Computed properties of Mn2NiAl2 (I4/mmm)

Mn2NiAl2 was derived from V2NiAl2 (I4/mmm) by replacing V by Mn.

r2SCAN: meta-GGA DFT (our DFT code), gave the structure
HSE06: hybrid DFT (our DFT code), relaxed for itself
PBEsol: plane-wave DFT (our DFT code), relaxed for itself

Computing times, on virtual CPUs of a shared AMD EPYC server
Method | k-points | One run
r2SCAN (our DFT code) | 11×11×11 | 39 s on 1 CPU
PBEsol (our DFT code) | 11×11×11 | 29 s on 1 CPU
r2SCAN (our DFT code, second run) | 11×11×11 | 82 s on 1 CPU
HSE06 (our DFT code) | 9×9×9 | 1.9 min on 4 CPUs
RPA@r2SCAN (VASP) | n/a | not given
One run is the wall time to compute the 5-atom cell from scratch, at fixed geometry with those k-points, plus any analysis of its bands, orbitals and charges, which differs between methods. The RPA's time for a cell covers about twenty starts of its program, on the primitive cell and several k-meshes, which count as one run.

The properties listed below are for a state with no moment on Mn or Ni. The formation energy's elemental references include antiferromagnetic fcc Mn. HSE06 tends to make a metal's bands too wide and its moments too large, so a GGA is often nearer to measurement. The density of states is a broadened average over interpolated bands, and can be 20% or more from the value at the Fermi level itself. A review of the runs doubts the formation energy, density of states, volume per atom, bulk modulus and shear modulus from r2SCAN (our DFT code), r2SCAN (our DFT code, second run) and HSE06 (our DFT code), as a missing or small moment may come from starting with too little spin, or none.

data_Mn2NiAl2
_symmetry_space_group_name_H-M 'I4/mmm'
_symmetry_Int_Tables_number 139
_cell_length_a 2.819
_cell_length_b 2.819
_cell_length_c 14.431
_cell_angle_alpha 90
_cell_angle_beta 90
_cell_angle_gamma 90
loop_
_atom_site_label
_atom_site_fract_x
_atom_site_fract_y
_atom_site_fract_z
Al1 0 0 0.3998
Mn1 0 0 0.2067
Ni1 0 0 0

Property | r2SCAN | HSE06 | PBEsol
Formation energy (eV/atom) | −0.255 | 0.329 | −0.427
Volume per atom (Å³) | 11.47 | 11.41 | 11.47
Bulk modulus (GPa) | n/a | 195 | 189
Density of states at E_F (states/eV per atom) | 0.77 | 0.53 | 0.84
Shear modulus (GPa) | n/a | 124 | 88
Debye temperature from elasticity (K) | n/a | 642 | 546

It has no band gap in r2SCAN, and the states at the Fermi level are mainly Mn d. It has none in HSE06 either.

At 0 K, r2SCAN finds no imaginary vibration at the zone centre. The RPA's numerical error is about 5 meV per atom in a crystal with a clear gap and 15 in one without, or at times three times that, so it doesn't resolve smaller differences. Its formation energies count from magnetic elements whose own energies can be 0.1 to 0.2 eV per atom off. In RPA@r2SCAN (VASP), at the r2SCAN geometry, this crystal's formation energy from the elements is −0.372 eV/atom.